Monoclinic SnSiGeSe6 from first principles

This crystal was built from SnGe2Se6 (C2/c) by replacing 50% of the Ge by Si in an ordered pattern.

We optimised the atoms and lattice with plane-wave HSE06 in VASP, keeping the symmetry. For comparison we relaxed it with r2SCAN (VASP) and the machine-learned potential PET-MAD-S 1.6+D3(BJ).

Computing times, on virtual CPUs of a shared AMD EPYC server
Method | k-points | One run
HSE06 (VASP) | 2×2×3 | not given
r2SCAN (VASP) | 3×3×4 | not given
GLLB-SC (GPAW) | 3×3×4 | 7.3 min on 2 CPUs
mTASK (VASP) | 3×3×4 | not given
M06-SX (VASP) | 2×2×2 | not given
PET-MAD-S 1.6+D3(BJ) | n/a | under 1 s on 1 CPU
One run is the wall time to compute the 18-atom cell from scratch, at fixed geometry with those k-points, plus any analysis of its bands, orbitals and charges, which differs between methods. Semilocal runs correct the energies, forces and stresses of HSE06 (VASP) for a coarse k-mesh, and a single run's time leaves them out.

The HSE06 k-mesh is coarse, which can put its gap about 0.05 eV off.

Property | HSE06 | r2SCAN | PET-MAD-S 1.6+D3(BJ)
Band gap (eV) | 2.18 | 1.54 | n/a
Formation energy (eV/atom) | −0.359 | −0.364 | −0.370
Volume per atom (Å³) | 29.02 | 28.65 | 27.38
Bulk modulus (GPa) | n/a | n/a | 24
Harmonic-mean electron mass (m_e) | n/a | 0.401 | n/a

In HSE06 the conduction edge is mainly Se p and Sn s. PBEsol in the program VASP disagrees on the harmonic-mean electron mass, giving 0.268 m_e.

At 0 K, PET-MAD-S 1.6+D3(BJ) finds no imaginary vibration in a supercell of 36 atoms.

data_SnSiGeSe6
_symmetry_space_group_name_H-M 'C2'
_symmetry_Int_Tables_number 5
_cell_length_a 13.531
_cell_length_b 13.706
_cell_length_c 6.259
_cell_angle_alpha 90
_cell_angle_beta 115.82
_cell_angle_gamma 90
loop_
_atom_site_label
_atom_site_fract_x
_atom_site_fract_y
_atom_site_fract_z
Ge1 0.2129 0.421 0.586
Si1 0.2139 0.5796 0.0875
Se1 0.1073 0.0839 0.8441
Se2 0.1027 0.9093 0.349
Se3 0.1205 0.2866 0.3409
Se4 0.366 0.2147 0.1341
Se5 0.3472 0.935 0.1127
Se6 0.344 0.0724 0.6234
Sn1 0 0.2021 0.5
Sn2 0 0.7928 0